Crystal record: AgInPCl (R3m)

This crystal was derived from AuAlPBr (R3m; itself made from MgS by substitution) by replacing Br by Cl, then replacing Au by Ag, then replacing Al by In.

PBE: plane-wave DFT (VASP), gave the structure
PET-OMAD-S: machine-learned potential, relaxed for itself

Computing times, on virtual CPUs of a shared server
Method | k-points | One run
PBE (VASP) | 11×11×11 | 2 min on 1 CPU
r2SCAN (VASP) | 11×11×11 | 3.9 min on 2 CPUs
PET-OMAD-S | n/a | under 1 s on 1 CPU
One run is the wall time to compute the 4-atom cell from scratch, at fixed geometry with those k-points, plus any analysis of its bands, orbitals and charges, which differs between methods.

A machine-learned potential finds that this structure, once disturbed, distorts and gains at least 81 meV per atom. The density of states is a broadened average over interpolated bands, and can be 20% or more from the value at the Fermi level itself. The formation energy's elemental references include orthorhombic P. The Fermi velocity is from interpolated bands, which at times puts it 10 to 20% too low.

data_AgInPCl
_symmetry_space_group_name_H-M 'R3m'
_symmetry_Int_Tables_number 160
_cell_length_a 3.996
_cell_length_b 3.996
_cell_length_c 19.548
_cell_angle_alpha 90
_cell_angle_beta 90
_cell_angle_gamma 120
loop_
_atom_site_label
_atom_site_fract_x
_atom_site_fract_y
_atom_site_fract_z
In1 0 0 0.9818
P1 0 0 0.2524
Cl1 0 0 0.7502
Ag1 0 0 0.5156

Method | Formation energy (eV/atom) | Volume per atom (Å³) | Density of states at E_F (states/eV per atom) | Mean Fermi velocity (10⁵ m/s)
PBE | −0.233 | 22.53 | 0.20 | 4.7
PET-OMAD-S | −0.231 | 21.06 | n/a | n/a

It has no band gap in PBE.

At 0 K, PET-OMAD-S finds a vibration that is very soft or unstable.